Ge2SSe (Cc)

This crystal was modelled from Ge2SSe (Pmn21; itself made from GeSe by substitution) by rearranging the S and Se atoms into a pattern of space group Cc.

We optimised the atoms and lattice with plane-wave rev-vdW-DF2 in VASP, keeping the symmetry. We then ran the hybrid HSE03 (VASP) and GLLB-SC (GPAW) on the result.

Computing times, on virtual CPUs of a shared server
Method | k-points | One run
rev-vdW-DF2 (VASP) | 5×5×2 | not given
GLLB-SC (GPAW) | 5×5×2 | 2.5 min on 4 CPUs
HSE03 (VASP) | 3×3×1 | not given
One run is the wall time to compute the 16-atom cell from scratch, at fixed geometry with those k-points, plus any analysis of its bands, orbitals and charges, which differs between methods.

The formation energy's elemental references include the S8 molecule. In rev-vdW-DF2, the valence edge lies off the points of symmetry and was only roughly located, which at times puts the hole mass 10% or more off.

{"space_group": "Cc (No. 9)", "abc_angstrom": [7.573, 8.737, 10.815], "angles": [90, 90.17, 90], "sites": [["S", "4a", 0.373, 0.3697, 0.0984], ["Se", "4a", 0.3697, 0.1207, 0.6053], ["S", "4a", 0.1228, 0.3802, 0.4001], ["Se", "4a", 0.1178, 0.1294, 0.8965], ["Ge", "4a", 0.3628, 0.5692, 0.3769], ["Ge", "4a", 0.3777, 0.0632, 0.3704], ["Ge", "4a", 0.1298, 0.1862, 0.1306], ["Ge", "4a", 0.1138, 0.6811, 0.1218]]}

Band gap (eV): rev-vdW-DF2 gives 0.89, HSE03 gives 1.30, GLLB-SC gives 1.63
Formation energy (eV/atom): rev-vdW-DF2 gives −0.314
Volume per atom (Å³): rev-vdW-DF2 gives 22.36
Harmonic-mean electron mass (m_e): rev-vdW-DF2 gives 0.247, GLLB-SC gives 0.268
Harmonic-mean hole mass (m_e): rev-vdW-DF2 gives 0.43, GLLB-SC gives 0.45

In rev-vdW-DF2 the gap is indirect; the valence edge is mainly Se p, S p and Ge s; the conduction edge is mainly Ge p.

The measured band gap is 1.28 eV (quoted by Lin et al., 2026; one of 2 reports; on samples of about this composition whose sites are disordered), while HSE03 gives 1.30 eV.